Triclinic Ta3WAs4 from first principles

This crystal was built from MoAs (Pnma) by replacing Mo by W, then replacing 75% of the W by Ta in an ordered pattern, then rearranging the Ta and W atoms into a pattern of space group P-1.

Method
VASP relaxed the cell in r2SCAN, with PBE PAW potentials (As, Ta_pv, W_sv), a 450 eV cutoff, Gaussian smearing of 0.1 eV. A copy was also relaxed with PBEsol (GPAW) and the machine-learned potential MACE-MPA-0.

Computing times, on virtual CPUs of a shared Intel Xeon server
Method | k-points | One run
r2SCAN (VASP) | 5×5×5 | not given
r2SCAN (GPAW) | 5×5×5 | 15 min on 8 CPUs
PBEsol (GPAW) | 5×5×5 | 5.2 min on 8 CPUs
TM (VASP) | 5×5×5 | not given
TPSS (VASP) | 5×5×5 | not given
MACE-MPA-0 | n/a | under 1 s on 1 CPU
One run is the wall time to compute the 16-atom cell from scratch, at fixed geometry with those k-points, plus any analysis of its bands, orbitals and charges, which differs between methods.

The density of states is a broadened average over interpolated bands, and can be 20% or more from the value at the Fermi level itself. The k-mesh alone can make changes of about 3% in the density of states, so its trend here is hardly resolved.

Properties
Property | r2SCAN | PBEsol | MACE-MPA-0
Formation energy (eV/atom) | −0.435 | −0.415 | −0.346
Volume per atom (Å³) | 17.46 | 17.04 | 17.16
Bulk modulus (GPa) | n/a | n/a | 181
Density of states within 0.4 eV of E_F (states/eV per atom) | 0.38 | 0.42 | n/a

It has no band gap in r2SCAN, and the states at the Fermi level are mainly Ta d and W d.

Stability
At 0 K, MACE-MPA-0 finds no imaginary vibration in a supercell of 32 atoms. In r2SCAN another ordering, of space group Pm, lies 5 meV/atom lower.

Structure
The crystal is triclinic, P-1 (No. 2), with a = 7.021 Å, b = 7.123 Å, c = 7.305 Å, α = 76.0°, β = 61.4°, γ = 60.5°. Its sites are As 2i (0.437, 0.800, 0.080), 2i (0.068, 0.197, 0.924), 2i (0.006, 0.309, 0.427), 2i (0.505, 0.313, 0.429); Ta 2i (0.962, 0.009, 0.318), 2i (0.459, 0.012, 0.319), 2i (0.276, 0.509, 0.181); W 2i (0.782, 0.508, 0.180).